Relaxed structures: TiMoRu3Co3

Hydrostatic pressure was applied to TiMoRu3Co3. The atoms and the lattice relaxed at each pressure.

TiMoRu3Co3 (P4mm), at 2 GPa, relaxed in r2SCAN (VASP):
{"group": "P4mm", "cell": {"a": 3.691, "c": 7.394}, "sites": [["Co", "1b", 0.5, 0.5, 0.512], ["Co", "2c", 0, 0.5, 0.7408], ["Mo", "1a", 0, 0, 0.5116], ["Ru", "1b", 0.5, 0.5, 0.9829], ["Ru", "2c", 0, 0.5, 0.2626], ["Ti", "1a", 0, 0, 0.9868]]}

TiMoRu3Co3 (P4mm), at 2 GPa, relaxed in PBEsol (VASP):
{"group": "P4mm", "cell": {"a": 3.674, "c": 7.336}, "sites": [["Co", "1b", 0.5, 0.5, 0.511], ["Co", "2c", 0, 0.5, 0.7418], ["Mo", "1a", 0, 0, 0.5121], ["Ru", "1b", 0.5, 0.5, 0.9835], ["Ru", "2c", 0, 0.5, 0.2613], ["Ti", "1a", 0, 0, 0.9872]]}

TiMoRu3Co3 (P4mm), at 4 GPa, relaxed in r2SCAN (VASP):
{"group": "P4mm", "cell": {"a": 3.683, "c": 7.376}, "sites": [["Co", "1b", 0.5, 0.5, 0.5122], ["Co", "2c", 0, 0.5, 0.7409], ["Mo", "1a", 0, 0, 0.5118], ["Ru", "1b", 0.5, 0.5, 0.9828], ["Ru", "2c", 0, 0.5, 0.2624], ["Ti", "1a", 0, 0, 0.9867]]}

TiMoRu3Co3 (P4mm), at 4 GPa, relaxed in PBEsol (VASP):
{"group": "P4mm", "cell": {"a": 3.666, "c": 7.319}, "sites": [["Co", "1b", 0.5, 0.5, 0.5111], ["Co", "2c", 0, 0.5, 0.7419], ["Mo", "1a", 0, 0, 0.5122], ["Ru", "1b", 0.5, 0.5, 0.9834], ["Ru", "2c", 0, 0.5, 0.2612], ["Ti", "1a", 0, 0, 0.9871]]}

TiMoRu3Co3 (P4mm), at 6 GPa, relaxed in r2SCAN (VASP):
{"group": "P4mm", "cell": {"a": 3.675, "c": 7.359}, "sites": [["Co", "1b", 0.5, 0.5, 0.5123], ["Co", "2c", 0, 0.5, 0.7409], ["Mo", "1a", 0, 0, 0.512], ["Ru", "1b", 0.5, 0.5, 0.9828], ["Ru", "2c", 0, 0.5, 0.2622], ["Ti", "1a", 0, 0, 0.9866]]}

TiMoRu3Co3 (P4mm), at 6 GPa, relaxed in PBEsol (VASP):
{"group": "P4mm", "cell": {"a": 3.657, "c": 7.302}, "sites": [["Co", "1b", 0.5, 0.5, 0.5113], ["Co", "2c", 0, 0.5, 0.742], ["Mo", "1a", 0, 0, 0.5124], ["Ru", "1b", 0.5, 0.5, 0.9834], ["Ru", "2c", 0, 0.5, 0.261], ["Ti", "1a", 0, 0, 0.987]]}
